Relaxed structures: CsPbTlCl6

Biaxial strain was applied to CsPbTlCl6 in the (11-20) plane. Positive strain is tensile. The atoms and the rest of the lattice relaxed, so that the only stress is the imposed one.

CsPbTlCl6 (P312), relaxed in PBEsol (our DFT code):
{"group": "P312", "cell": {"a": 7.21, "c": 7.392}, "sites": [["Cl", "6l", 0.0284, 0.3876, 0.2933], ["Cs", "1a", 0, 0, 0], ["Pb", "1f", "2/3", "1/3", 0.5], ["Tl", "1d", "1/3", "2/3", 0.5]]}

CsPbTlCl6 (P312), relaxed in mBEEF (VASP):
{"group": "P312", "cell": {"a": 7.326, "c": 7.327}, "sites": [["Cl", "6l", 0.0296, 0.3935, 0.2899], ["Cs", "1a", 0, 0, 0], ["Pb", "1f", "2/3", "1/3", 0.5], ["Tl", "1d", "1/3", "2/3", 0.5]]}

CsPbTlCl6 (P312), relaxed in r2SCAN+SOC (our DFT code):
{"group": "P312", "cell": {"a": 7.246, "c": 7.531}, "sites": [["Cl", "6l", 0.0299, 0.3871, 0.2966], ["Cs", "1a", 0, 0, 0], ["Pb", "1f", "2/3", "1/3", 0.5], ["Tl", "1d", "1/3", "2/3", 0.5]]}

CsPbTlCl6 (P312), relaxed in LDA (CP2K) (doubtful: it relaxed to a cell whose proportions differ from the given one's by over 8%):
{"group": "P312", "cell": {"a": 7.174, "c": 6.785}, "sites": [["Cl", "6l", 0.0249, 0.4009, 0.2704], ["Cs", "1a", 0, 0, 0], ["Pb", "1f", "2/3", "1/3", 0.5], ["Tl", "1d", "1/3", "2/3", 0.5]]}

CsPbTlCl6 (P312), -1% biaxial strain in the (11-20) plane, relaxed in r2SCAN (our DFT code):
{"group": "C2", "cell": {"a": 7.348, "b": 12.441, "c": 7.452, "beta": 90.53}, "sites": [["Cl", "4c", 0.1299, 0.4864, 0.7037], ["Cl", "4c", 0.168, 0.1926, 0.7045], ["Cl", "4c", 0.2162, 0.8206, 0.7088], ["Cs", "2a", 0, 0.9997, 0], ["Pb", "2b", 0, 0.6686, 0.5], ["Tl", "2b", 0, 0.3324, 0.5]]}

CsPbTlCl6 (P312), -1% biaxial strain in the (11-20) plane, relaxed in PBEsol (our DFT code):
{"group": "C2", "cell": {"a": 7.295, "b": 12.362, "c": 7.319, "beta": 90.47}, "sites": [["Cl", "4c", 0.1282, 0.4869, 0.7073], ["Cl", "4c", 0.1692, 0.193, 0.7076], ["Cl", "4c", 0.2151, 0.8197, 0.7115], ["Cs", "2a", 0, 0.9997, 0], ["Pb", "2b", 0, 0.6685, 0.5], ["Tl", "2b", 0, 0.3325, 0.5]]}

CsPbTlCl6 (P312), -1% biaxial strain in the (11-20) plane, relaxed in mBEEF (VASP):
{"group": "C2", "cell": {"a": 7.416, "b": 12.565, "c": 7.245, "beta": 90.5}, "sites": [["Cl", "4c", 0.1226, 0.4864, 0.7111], ["Cl", "4c", 0.1712, 0.1962, 0.7116], ["Cl", "4c", 0.2189, 0.8173, 0.715], ["Cs", "2a", 0, 0.9994, 0], ["Pb", "2b", 0, 0.6682, 0.5], ["Tl", "2b", 0, 0.3325, 0.5]]}

CsPbTlCl6 (P312), -1% biaxial strain in the (11-20) plane, relaxed in r2SCAN+SOC (our DFT code):
{"group": "C2", "cell": {"a": 7.339, "b": 12.425, "c": 7.456, "beta": 90.53}, "sites": [["Cl", "4c", 0.1298, 0.4864, 0.7034], ["Cl", "4c", 0.168, 0.1927, 0.7043], ["Cl", "4c", 0.2168, 0.8206, 0.7086], ["Cs", "2a", 0, 0.9997, 0], ["Pb", "2b", 0, 0.6685, 0.5], ["Tl", "2b", 0, 0.3324, 0.5]]}

CsPbTlCl6 (P312), -1% biaxial strain in the (11-20) plane, relaxed in LDA (CP2K) (doubtful: it relaxed to a cell whose proportions differ from the given one's by over 8%):
{"group": "C2", "cell": {"a": 7.271, "b": 12.304, "c": 6.705, "beta": 90.52}, "sites": [["Cl", "4c", 0.1137, 0.4891, 0.7303], ["Cl", "4c", 0.1802, 0.2001, 0.7316], ["Cl", "4c", 0.2217, 0.8107, 0.7361], ["Cs", "2a", 0, 0.999, 0], ["Pb", "2b", 0, 0.6688, 0.5], ["Tl", "2b", 0, 0.3325, 0.5]]}

CsPbTlCl6 (P312), +1% biaxial strain in the (11-20) plane, relaxed in r2SCAN (our DFT code):
{"group": "C2", "cell": {"a": 7.163, "b": 12.693, "c": 7.603, "beta": 90.56}, "sites": [["Cl", "4c", 0.126, 0.5159, 0.2968], ["Cl", "4c", 0.1595, 0.8057, 0.2971], ["Cl", "4c", 0.2006, 0.1781, 0.3011], ["Cs", "2a", 0, 0.9998, 0], ["Pb", "2b", 0, 0.3351, 0.5], ["Tl", "2b", 0, 0.6658, 0.5]]}

CsPbTlCl6 (P312), +1% biaxial strain in the (11-20) plane, relaxed in PBEsol (our DFT code):
{"group": "C2", "cell": {"a": 7.126, "b": 12.612, "c": 7.467, "beta": 90.4}, "sites": [["Cl", "4c", 0.1258, 0.5151, 0.2947], ["Cl", "4c", 0.1621, 0.8053, 0.2941], ["Cl", "4c", 0.2019, 0.1793, 0.2974], ["Cs", "2a", 0, 0.9998, 0], ["Pb", "2b", 0, 0.3349, 0.5], ["Tl", "2b", 0, 0.666, 0.5]]}

CsPbTlCl6 (P312), +1% biaxial strain in the (11-20) plane, relaxed in mBEEF (VASP):
{"group": "C2", "cell": {"a": 7.239, "b": 12.819, "c": 7.392, "beta": 90.53}, "sites": [["Cl", "4c", 0.1196, 0.5158, 0.2906], ["Cl", "4c", 0.1633, 0.8025, 0.2907], ["Cl", "4c", 0.2047, 0.1816, 0.2939], ["Cs", "2a", 0, 0.9997, 0], ["Pb", "2b", 0, 0.3347, 0.5], ["Tl", "2b", 0, 0.6658, 0.5]]}

CsPbTlCl6 (P312), +1% biaxial strain in the (11-20) plane, relaxed in r2SCAN+SOC (our DFT code):
{"group": "C2", "cell": {"a": 7.152, "b": 12.676, "c": 7.607, "beta": 90.57}, "sites": [["Cl", "4c", 0.1257, 0.5161, 0.2968], ["Cl", "4c", 0.1592, 0.8056, 0.2974], ["Cl", "4c", 0.2005, 0.178, 0.3014], ["Cs", "2a", 0, 0.9998, 0], ["Pb", "2b", 0, 0.335, 0.5], ["Tl", "2b", 0, 0.6657, 0.5]]}

CsPbTlCl6 (P312), +1% biaxial strain in the (11-20) plane, relaxed in LDA (CP2K) (doubtful: it relaxed to a cell whose proportions differ from the given one's by over 8%):
{"group": "C2", "cell": {"a": 7.078, "b": 12.552, "c": 6.841, "beta": 90.59}, "sites": [["Cl", "4c", 0.1083, 0.5138, 0.2698], ["Cl", "4c", 0.1708, 0.799, 0.2713], ["Cl", "4c", 0.2039, 0.1869, 0.276], ["Cs", "2a", 0, 0.9993, 0], ["Pb", "2b", 0, 0.3353, 0.5], ["Tl", "2b", 0, 0.6658, 0.5]]}

CsPbTlCl6 (P312), +2% biaxial strain in the (11-20) plane, relaxed in r2SCAN (our DFT code):
{"group": "C2", "cell": {"a": 7.071, "b": 12.818, "c": 7.679, "beta": 91.17}, "sites": [["Cl", "4c", 0.1238, 0.5168, 0.2974], ["Cl", "4c", 0.155, 0.8049, 0.2979], ["Cl", "4c", 0.1931, 0.1776, 0.3054], ["Cs", "2a", 0, 0.9998, 0], ["Pb", "2b", 0, 0.3367, 0.5], ["Tl", "2b", 0, 0.665, 0.5]]}

CsPbTlCl6 (P312), +2% biaxial strain in the (11-20) plane, relaxed in PBEsol (our DFT code):
{"group": "C2", "cell": {"a": 7.036, "b": 12.737, "c": 7.541, "beta": 90.96}, "sites": [["Cl", "4c", 0.1237, 0.5159, 0.2953], ["Cl", "4c", 0.1579, 0.8045, 0.2948], ["Cl", "4c", 0.1946, 0.1788, 0.3017], ["Cs", "2a", 0, 0.9998, 0], ["Pb", "2b", 0, 0.3366, 0.5], ["Tl", "2b", 0, 0.6652, 0.5]]}

CsPbTlCl6 (P312), +2% biaxial strain in the (11-20) plane, relaxed in mBEEF (VASP):
{"group": "C2", "cell": {"a": 7.148, "b": 12.946, "c": 7.465, "beta": 91.16}, "sites": [["Cl", "4c", 0.1175, 0.5168, 0.2912], ["Cl", "4c", 0.1589, 0.8019, 0.2917], ["Cl", "4c", 0.1973, 0.181, 0.2984], ["Cs", "2a", 0, 0.9993, 0], ["Pb", "2b", 0, 0.3363, 0.5], ["Tl", "2b", 0, 0.6649, 0.5]]}

CsPbTlCl6 (P312), +2% biaxial strain in the (11-20) plane, relaxed in r2SCAN+SOC (our DFT code):
{"group": "C2", "cell": {"a": 7.059, "b": 12.801, "c": 7.683, "beta": 91.19}, "sites": [["Cl", "4c", 0.1234, 0.5171, 0.2972], ["Cl", "4c", 0.1547, 0.8047, 0.2981], ["Cl", "4c", 0.1927, 0.1776, 0.3057], ["Cs", "2a", 0, 0.9997, 0], ["Pb", "2b", 0, 0.3366, 0.5], ["Tl", "2b", 0, 0.6648, 0.5]]}

CsPbTlCl6 (P312), +2% biaxial strain in the (11-20) plane, relaxed in LDA (CP2K) (doubtful: it relaxed to a cell whose proportions differ from the given one's by over 8%):
{"group": "C2", "cell": {"a": 6.967, "b": 12.677, "c": 6.909, "beta": 91.27}, "sites": [["Cl", "4c", 0.1046, 0.5151, 0.2692], ["Cl", "4c", 0.1649, 0.7988, 0.2727], ["Cl", "4c", 0.1935, 0.1855, 0.2826], ["Cs", "2a", 0, 0.999, 0], ["Pb", "2b", 0, 0.3374, 0.5], ["Tl", "2b", 0, 0.6647, 0.5]]}

CsPbTlCl6 (P312), +2% biaxial strain in the (11-20) plane, other dimensions held, relaxed in r2SCAN (our DFT code):
{"group": "C2", "cell": {"a": 7.255, "b": 12.818, "c": 7.678, "beta": 90.0}, "sites": [["Cl", "4c", 0.1262, 0.5159, 0.3008], ["Cl", "4c", 0.1625, 0.805, 0.3007], ["Cl", "4c", 0.2044, 0.1788, 0.3039], ["Cs", "2a", 0, 0.0001, 0], ["Pb", "2b", 0, 0.3344, 0.5], ["Tl", "2b", 0, 0.6661, 0.5]]}

CsPbTlCl6 (P312), +2% biaxial strain in the (11-20) plane, other dimensions held, relaxed in PBEsol (our DFT code):
{"group": "C2", "cell": {"a": 7.209, "b": 12.737, "c": 7.541, "beta": 90.0}, "sites": [["Cl", "4c", 0.1251, 0.5151, 0.2982], ["Cl", "4c", 0.1643, 0.8047, 0.2978], ["Cl", "4c", 0.2045, 0.1799, 0.3007], ["Cs", "2a", 0, 0.0001, 0], ["Pb", "2b", 0, 0.3345, 0.5], ["Tl", "2b", 0, 0.6661, 0.5]]}

CsPbTlCl6 (P312), +2% biaxial strain in the (11-20) plane, other dimensions held, relaxed in mBEEF (VASP):
{"group": "C2", "cell": {"a": 7.328, "b": 12.946, "c": 7.465, "beta": 90.0}, "sites": [["Cl", "4c", 0.12, 0.516, 0.2943], ["Cl", "4c", 0.1653, 0.8023, 0.2946], ["Cl", "4c", 0.2075, 0.1819, 0.297], ["Cs", "2a", 0, 0.9999, 0], ["Pb", "2b", 0, 0.334, 0.5], ["Tl", "2b", 0, 0.6659, 0.5]]}

CsPbTlCl6 (P312), +2% biaxial strain in the (11-20) plane, other dimensions held, relaxed in r2SCAN+SOC (our DFT code):
{"group": "C2", "cell": {"a": 7.246, "b": 12.801, "c": 7.682, "beta": 90.0}, "sites": [["Cl", "4c", 0.1259, 0.5161, 0.3009], ["Cl", "4c", 0.1623, 0.8049, 0.301], ["Cl", "4c", 0.2044, 0.1788, 0.3041], ["Cs", "2a", 0, 0.0001, 0], ["Pb", "2b", 0, 0.3343, 0.5], ["Tl", "2b", 0, 0.666, 0.5]]}

CsPbTlCl6 (P312), +2% biaxial strain in the (11-20) plane, other dimensions held, relaxed in LDA (CP2K) (doubtful: it relaxed to a cell whose proportions differ from the given one's by over 8%):
{"group": "C2", "cell": {"a": 7.175, "b": 12.677, "c": 6.908, "beta": 90.0}, "sites": [["Cl", "4c", 0.1118, 0.5138, 0.2759], ["Cl", "4c", 0.1713, 0.8007, 0.2778], ["Cl", "4c", 0.2058, 0.1853, 0.2817], ["Cs", "2a", 0, 0.9997, 0], ["Pb", "2b", 0, 0.3346, 0.5], ["Tl", "2b", 0, 0.6661, 0.5]]}
